Computed properties of VNbMo4 (P-3m1)

VNbMo4 was modelled from TaNbMo4 (P-3m1) by replacing Ta by W, then replacing W by V.

Method
The geometry is from r2SCAN (our DFT code, 500 eV cutoff) under symmetry constraints. Values from the hybrid HSE06 (our DFT code), PBEsol (our DFT code) and the machine-learned potential PET-OMat-S follow a separate relaxation.

Computing times, on virtual CPUs of a shared Intel Xeon server
Method | k-points | One run
r2SCAN (our DFT code) | 9×9×7 | 62 s on 1 CPU
PBEsol (our DFT code) | 9×9×7 | 44 s on 1 CPU
r2SCAN+rVV10 (our DFT code) | 9×9×7 | 1.7 min on 1 CPU
OFR2 (VASP) | 9×9×7 | not given
HSE06 (our DFT code) | 7×7×6 | 55 s on 4 CPUs
HSEsol (our DFT code) | 7×7×6 | 54 s on 4 CPUs
PET-OMat-S | n/a | under 1 s on 1 CPU
One run is the wall time to compute the 6-atom cell from scratch, at fixed geometry with those k-points, plus any analysis of its bands, orbitals and charges, which differs between methods.

HSE06 tends to make a metal's bands too wide and its moments too large, so a GGA is often nearer to measurement. The density of states is a broadened average over interpolated bands, and can be 20% or more from the value at the Fermi level itself.

Structure
The crystal is trigonal (P-3m1). Its primitive cell in POSCAR format:
VNbMo4
1.0
4.4377 0 0
-2.2189 3.8432 0
0 0 5.4755
Nb Mo V
1 4 1
Direct
0 0 0.5
0.3333 0.6667 0.1646
0.6667 0.3333 0.8354
0.3333 0.6667 0.6738
0.6667 0.3333 0.3262
0 0 0

Properties
Property | Method and value
Formation energy (eV/atom) | r2SCAN gives −0.095, HSE06 gives −0.102, PBEsol gives −0.093, PET-OMat-S gives −0.080
Volume per atom (Å³) | r2SCAN gives 15.56, HSE06 gives 15.32, PBEsol gives 15.23, PET-OMat-S gives 15.76
Bulk modulus (GPa) | HSE06 gives 259, PBEsol gives 251, PET-OMat-S gives 228
Density of states at E_F (states/eV per atom) | r2SCAN gives 0.49, HSE06 gives 0.45, PBEsol gives 0.51
Shear modulus (GPa) | PBEsol gives 103, PET-OMat-S gives 81
Debye temperature from elasticity (K) | PBEsol gives 440, PET-OMat-S gives 394
Highest phonon at Γ (cm⁻¹) | r2SCAN gives 289, HSE06 gives 306, PBEsol gives 288, PET-OMat-S gives 279

It has no band gap in r2SCAN, and the states at the Fermi level are mainly Mo d and V d. It has none in HSE06 or HSEsol either.

Stability
At 0 K, r2SCAN finds no imaginary vibration at the zone centre.